Relaxed structures: LiCl

In LiCl, a fraction x of the Cl atoms was replaced by I. Every composition used one cell of 16 atoms with 8 of these sites, and the atoms and the lattice relaxed.

Li8ICl7 (Fm-3m), relaxed in r2SCAN (VASP):
{"group": "Fm-3m", "cell": {"a": 10.462}, "sites": [["Cl", "4a", 0, 0, 0], ["Cl", "24d", 0, 0.25, 0.25], ["I", "4b", 0, 0, 0.5], ["Li", "8c", 0.25, 0.25, 0.25], ["Li", "24e", 0, 0, 0.2389]]}

Li8ICl7 (Fm-3m), relaxed in PBEsol (GPAW):
{"group": "Fm-3m", "cell": {"a": 10.412}, "sites": [["Cl", "4a", 0, 0, 0], ["Cl", "24d", 0, 0.25, 0.25], ["I", "4b", 0, 0, 0.5], ["Li", "8c", 0.25, 0.25, 0.25], ["Li", "24e", 0, 0, 0.239]]}

Li2ICl (P4/mmm), relaxed in r2SCAN (VASP) (doubtful):
{"group": "P4/mmm", "cell": {"a": 4.004, "c": 5.551}, "sites": [["Cl", "1c", 0.5, 0.5, 0], ["I", "1b", 0, 0, 0.5], ["Li", "1a", 0, 0, 0], ["Li", "1d", 0.5, 0.5, 0.5]]}

Li2ICl (P4/mmm), relaxed in PBEsol (GPAW):
{"group": "P4/mmm", "cell": {"a": 3.962, "c": 5.521}, "sites": [["Cl", "1c", 0.5, 0.5, 0], ["I", "1b", 0, 0, 0.5], ["Li", "1a", 0, 0, 0], ["Li", "1d", 0.5, 0.5, 0.5]]}

Li8I7Cl (Fm-3m), unstable to distortion according to a learned potential, relaxed in PBEsol (GPAW):
{"group": "Fm-3m", "cell": {"a": 11.666}, "sites": [["Cl", "4a", 0, 0, 0], ["I", "4b", 0, 0, 0.5], ["I", "24d", 0, 0.25, 0.25], ["Li", "8c", 0.25, 0.25, 0.25], ["Li", "24e", 0, 0, 0.2391]]}
